Relaxed structures: KLaSi4

In KLaSi4, every K atom was replaced by Na or Cs. Each began in the structure of KLaSi4, and the atoms and the lattice relaxed within its symmetry.

KLaSi4 (Pmmm), relaxed in PBEsol (VASP):
{"group": "Pmmm", "cell": {"a": 3.913, "b": 4.407, "c": 8.511}, "sites": [["K", "1d", 0.5, 0, 0.5], ["La", "1a", 0, 0, 0], ["Si", "2r", 0, 0.5, 0.2863], ["Si", "2t", 0.5, 0.5, 0.1374]]}
